Relaxed structures: Si2GeO6

In Si2GeO6, every Si atom was replaced by Ti or Sn. Each began in the structure of Si2GeO6, and the atoms and the lattice relaxed within its symmetry.

Ti2GeO6 (C2), relaxed in r2SCAN (VASP):
{"group": "C2", "cell": {"a": 9.029, "b": 5.585, "c": 5.864, "beta": 93.58}, "sites": [["Ge", "2a", 0, 0.4777, 0], ["O", "4c", 0.0443, 0.6551, 0.768], ["O", "4c", 0.1515, 0.2971, 0.0848], ["O", "4c", 0.201, 0.0462, 0.5216], ["Ti", "4c", 0.2199, 0.7627, 0.6673]]}
